Crystal record: Lu3PdNi2 (P4/mmm)

This crystal was derived from Sc3PdNi2 (P4/mmm) by replacing Sc by Lu.

The DFT code relaxed the cell in r2SCAN, with the DFT code's soft PAW datasets, plane waves to 500 eV, Gaussian smearing of 0.1 eV. A copy was also relaxed with PBEsol and the machine-learned potential MACE-MPA-0.

Computing times, on virtual CPUs of a shared AMD EPYC server
Method | k-points | One run
r2SCAN | 12×12×4 | 65 s on 1 CPU
PBEsol | 12×12×4 | 41 s on 1 CPU
r2SCAN+rVV10 | 12×12×4 | 51 s on 1 CPU
MACE-MPA-0 | n/a | under 1 s on 1 CPU
PBEsol+DMFT (w2dynamics) | 10×10×4 | not given
One run is the wall time to compute the 6-atom cell from scratch, at fixed geometry with those k-points, plus any analysis of its bands, orbitals and charges, which differs between methods. DMFT's k-points and times are for primitive cells, which can have fewer atoms, and one run covers its bands and all the iterations of its loop.

r2SCAN: This metal's shear constants change too much with the k-mesh or smearing to give. The properties listed below are for a state with no moment on Ni. The density of states is a broadened average over interpolated bands, and can be 20% or more from the value at the Fermi level itself.

data_Lu3PdNi2
_symmetry_space_group_name_H-M 'P4/mmm'
_symmetry_Int_Tables_number 123
_cell_length_a 3.313
_cell_length_b 3.313
_cell_length_c 10.026
_cell_angle_alpha 90
_cell_angle_beta 90
_cell_angle_gamma 90
loop_
_atom_site_label
_atom_site_fract_x
_atom_site_fract_y
_atom_site_fract_z
Lu1 0 0 0
Lu2 0 0 0.3228
Ni1 0.5 0.5 0.1633
Pd1 0.5 0.5 0.5

Property | r2SCAN | PBEsol | MACE-MPA-0
Formation energy (eV/atom) | −0.606 | −0.591 | −0.646
Volume per atom (Å³) | 18.34 | 17.93 | 18.92
Bulk modulus (GPa) | 106 | 108 | 94
Density of states at E_F (states/eV per atom) | 0.54 | 0.57 | n/a
Highest phonon at Γ (cm⁻¹) | n/a | 146 | 123

It has no band gap in r2SCAN, and the states at the Fermi level are mainly Lu d and Ni d. Dynamical mean-field theory (PBEsol+DMFT in w2dynamics; U = 8.5 eV and J = 0.93 eV on Ni d; no 4f states) describes the paramagnet at 600 K. Such results depend on U and J. The paramagnet is a Fermi liquid. It has a mass enhancement of 1.1 and no large unscreened d moment.

At 0 K, PBEsol finds no imaginary vibration at the zone centre.